Crystal record: WCrCN (I-4m2)

This crystal was built from WMoCN (I-4m2; itself made from TiNbN2 by substitution) by replacing Mo by Cr.

We optimised the atoms and lattice with plane-wave PBEsol in VASP, keeping the symmetry. We then ran r2SCAN (VASP) on the result. For comparison we relaxed it with the machine-learned potential SevenNet-l3i5.

Computing times, on virtual CPUs of a shared server
Method | k-points | One run
PBEsol (VASP) | 12×12×12 | 3.5 min on 8 CPUs
r2SCAN (VASP) | 12×12×12 | 8.2 min on 8 CPUs
SevenNet-l3i5 | n/a | under 1 s on 1 CPU
One run is the wall time to compute the 8-atom cell from scratch, at fixed geometry with those k-points, plus any analysis of its bands, orbitals and charges, which differs between methods.

A machine-learned potential finds that this structure, once disturbed, distorts and gains at least 33 meV per atom. The density of states is a broadened average over interpolated bands, and can be 20% or more from the value at the Fermi level itself. The formation energy's elemental references include diamond-cubic C. The spins were started parallel, and another order may lie lower.

The crystal is tetragonal (I-4m2). Its primitive cell in JSON:
{"lattice_angstrom": [[-2.1054, 2.1054, 4.2346], [2.1054, -2.1054, 4.2346], [2.1054, 2.1054, -4.2346]], "species": ["C", "C", "N", "N", "Cr", "Cr", "W", "W"], "fractional": [[0.9924, 0.4924, 0.5], [0.5076, 0.0076, 0.5], [0.7575, 0.7575, 0.0], [0.2425, 0.2425, 0.0], [0.0, 0.0, 0.0], [0.75, 0.25, 0.5], [0.25, 0.75, 0.5], [0.5, 0.5, 0.0]]}

Formation energy (eV/atom): PBEsol gives −0.103, SevenNet-l3i5 gives −0.016
Spin moment per atom (μB): PBEsol gives 0.47, r2SCAN gives 0.62
Volume per atom (Å³): PBEsol gives 9.38, SevenNet-l3i5 gives 9.61
Density of states at E_F (states/eV per atom): PBEsol gives 0.65, r2SCAN gives 0.48

It has no band gap in PBEsol, and the states at the Fermi level are mainly Cr d and W d.

At 0 K, SevenNet-l3i5 finds it unstable, with imaginary vibration at the zone centre (down to 285i cm⁻¹).